Relaxed structures: Pt2NiSi4

Films of Pt2NiSi4 with (11-20) faces were cut to different thicknesses. Each has the bulk's composition, and bare surfaces. Indices refer to the conventional cell of the ordered crystal (R-3m). The in-plane lattice was held at the bulk's, and all atoms relaxed.

The (11-20) surface of Pt2NiSi4 (R-3m), 3.8 Å film, relaxed in r2SCAN:
14
Lattice="8.7093 0.0007 0 -1.6405 6.337 0 0 0 14.8856" pbc="T T F"
Si 3.145 1.911 6.428
Si 3.923 4.427 6.428
Pt 5.409 2.568 6.547
Pt 1.66 3.769 6.547
Ni -0.82 3.169 6.647
Si 7.215 1.101 7.042
Si -0.146 5.236 7.042
Si 0.674 2.068 7.844
Si 6.395 4.27 7.844
Ni 0 0 8.238
Pt 2.481 0.601 8.338
Pt 4.588 5.737 8.338
Si 4.744 1.258 8.458
Si 2.325 5.079 8.458

The (11-20) surface of Pt2NiSi4 (R-3m), 3.8 Å film, relaxed in PBEsol:
14
Lattice="8.6877 -0.0001 0 -1.6369 6.3234 0 0 0 14.8856" pbc="T T F"
Si 3.128 1.898 6.425
Si 3.923 4.426 6.425
Pt 5.393 2.556 6.532
Pt 1.658 3.768 6.532
Ni -0.818 3.162 6.659
Si 7.189 1.077 7.013
Si -0.138 5.247 7.013
Si 0.681 2.085 7.872
Si 6.37 4.238 7.872
Ni 0 0 8.226
Pt 2.476 0.606 8.354
Pt 4.575 5.717 8.354
Si 4.741 1.264 8.461
Si 2.309 5.059 8.461

The (11-20) surface of Pt2NiSi4 (R-3m), 5.7 Å film, relaxed in r2SCAN:
21
Lattice="8.7093 0.0007 0 -1.6405 6.337 0 0 0 16.7711" pbc="T T F"
Si 3.118 1.928 6.365
Si 3.95 4.409 6.365
Pt 5.448 2.577 6.585
Pt 1.621 3.761 6.585
Si 7.372 1.003 6.806
Ni -0.82 3.169 6.781
Si -0.303 5.335 6.806
Ni 0 0 8.386
Pt 2.466 0.581 8.386
Si 4.73 1.306 8.386
Si 0.592 2.329 8.386
Si 6.477 4.009 8.386
Si 2.338 5.031 8.386
Pt 4.603 5.757 8.386
Si 7.372 1.003 9.965
Ni -0.82 3.169 9.99
Si -0.303 5.335 9.965
Pt 5.448 2.577 10.186
Pt 1.621 3.761 10.186
Si 3.118 1.928 10.406
Si 3.95 4.409 10.406

The (11-20) surface of Pt2NiSi4 (R-3m), 5.7 Å film, relaxed in PBEsol:
21
Lattice="8.6877 -0.0001 0 -1.6369 6.3234 0 0 0 16.7711" pbc="T T F"
Si 3.106 1.916 6.362
Si 3.945 4.408 6.362
Pt 5.436 2.57 6.575
Pt 1.614 3.753 6.575
Si 7.34 0.992 6.804
Ni -0.818 3.162 6.804
Si -0.289 5.332 6.804
Ni 0 0 8.386
Pt 2.459 0.591 8.386
Si 4.732 1.307 8.386
Si 0.62 2.335 8.386
Si 6.431 3.988 8.386
Si 2.318 5.016 8.386
Pt 4.591 5.732 8.386
Si 7.34 0.992 9.967
Ni -0.818 3.162 9.967
Si -0.289 5.332 9.967
Pt 5.436 2.57 10.196
Pt 1.614 3.753 10.196
Si 3.106 1.916 10.409
Si 3.945 4.408 10.409

The (11-20) surface of Pt2NiSi4 (R-3m), 7.5 Å film, relaxed in r2SCAN:
28
Lattice="8.7093 0.0007 0 -1.6405 6.337 0 0 0 18.6567" pbc="T T F"
Si 3.08 1.93 6.322
Si 3.989 4.407 6.322
Pt 5.411 2.526 6.563
Pt 1.658 3.812 6.563
Si 7.81 0.89 6.863
Si -0.741 5.447 6.863
Ni -0.82 3.169 7.006
Pt 2.438 0.509 8.269
Si 0.803 2.339 8.309
Si 6.265 3.998 8.309
Pt 4.631 5.829 8.269
Si 4.755 1.321 8.403
Si 2.313 5.017 8.403
Ni 0 0 8.914
Ni -0.82 3.169 9.743
Si 7.086 0.83 10.348
Si 3.134 1.849 10.254
Si 3.935 4.489 10.254
Si -0.017 5.508 10.348
Pt 5.451 2.66 10.388
Pt 1.618 3.677 10.388
Ni 0 0 11.651
Si 0.079 2.279 11.793
Si 6.99 4.059 11.793
Pt 2.478 0.643 12.094
Pt 4.59 5.695 12.094
Si 4.809 1.239 12.335
Si 2.259 5.099 12.335

The (11-20) surface of Pt2NiSi4 (R-3m), 7.5 Å film, relaxed in PBEsol:
28
Lattice="8.6877 -0.0001 0 -1.6369 6.3234 0 0 0 18.6567" pbc="T T F"
Si 3.077 1.925 6.33
Si 3.974 4.399 6.33
Pt 5.413 2.524 6.559
Pt 1.638 3.799 6.559
Si 7.768 0.897 6.865
Si -0.718 5.427 6.865
Ni -0.818 3.162 7.011
Pt 2.432 0.507 8.264
Si 0.804 2.333 8.322
Si 6.247 3.99 8.322
Pt 4.619 5.817 8.264
Si 4.755 1.33 8.405
Si 2.296 4.993 8.405
Ni 0 0 8.917
Ni -0.818 3.162 9.74
Si 7.066 0.828 10.334
Si 3.114 1.832 10.252
Si 3.937 4.492 10.252
Si -0.015 5.495 10.334
Pt 5.437 2.655 10.392
Pt 1.614 3.668 10.392
Ni 0 0 11.646
Si 0.101 2.265 11.791
Si 6.95 4.058 11.791
Pt 2.457 0.638 12.097
Pt 4.594 5.686 12.097
Si 4.793 1.237 12.326
Si 2.258 5.086 12.326

The (11-20) surface of Pt2NiSi4 (R-3m), 9.4 Å film, relaxed in r2SCAN:
35
Lattice="8.7093 0.0007 0 -1.6405 6.337 0 0 0 20.5423" pbc="T T F"
Si 3.128 1.943 6.331
Si 3.941 4.395 6.331
Pt 5.442 2.632 6.614
Pt 1.627 3.706 6.614
Si 7.797 0.878 6.832
Ni -0.82 3.169 6.774
Si -0.728 5.46 6.832
Pt 2.433 0.537 8.258
Si 4.736 1.287 8.329
Si 2.333 5.05 8.329
Pt 4.636 5.801 8.258
Si 0.512 2.344 8.418
Si 6.557 3.994 8.418
Ni 0 0 8.864
Si 7.142 0.851 10.271
Si 3.05 1.835 10.271
Pt 5.42 2.577 10.271
Ni -0.82 3.169 10.271
Pt 1.649 3.76 10.271
Si 4.019 4.503 10.271
Si -0.073 5.487 10.271
Ni 0 0 11.678
Si 0.512 2.344 12.124
Si 6.557 3.994 12.124
Si 4.736 1.287 12.213
Si 2.333 5.05 12.213
Pt 2.433 0.537 12.284
Pt 4.636 5.801 12.284
Si 7.797 0.878 13.71
Si -0.728 5.46 13.71
Ni -0.82 3.169 13.768
Pt 5.442 2.632 13.928
Pt 1.627 3.706 13.928
Si 3.128 1.943 14.211
Si 3.941 4.395 14.211

The (11-20) surface of Pt2NiSi4 (R-3m), 9.4 Å film, relaxed in PBEsol:
35
Lattice="8.6877 -0.0001 0 -1.6369 6.3234 0 0 0 20.5423" pbc="T T F"
Si 3.119 1.935 6.34
Si 3.932 4.389 6.34
Pt 5.441 2.624 6.609
Pt 1.61 3.7 6.609
Si 7.758 0.882 6.832
Ni -0.818 3.162 6.787
Si -0.707 5.441 6.832
Pt 2.421 0.537 8.252
Si 4.734 1.291 8.333
Si 2.317 5.032 8.333
Pt 4.63 5.787 8.252
Si 0.527 2.34 8.427
Si 6.524 3.983 8.427
Ni 0 0 8.868
Si 7.122 0.849 10.271
Si 3.033 1.817 10.271
Pt 5.409 2.577 10.271
Ni -0.818 3.162 10.271
Pt 1.641 3.746 10.271
Si 4.018 4.506 10.271
Si -0.071 5.474 10.271
Ni 0 0 11.674
Si 0.527 2.34 12.116
Si 6.524 3.983 12.116
Si 4.734 1.291 12.209
Si 2.317 5.032 12.209
Pt 2.421 0.537 12.291
Pt 4.63 5.787 12.291
Si 7.758 0.882 13.71
Si -0.707 5.441 13.71
Ni -0.818 3.162 13.756
Pt 5.441 2.624 13.934
Pt 1.61 3.7 13.934
Si 3.119 1.935 14.202
Si 3.932 4.389 14.202
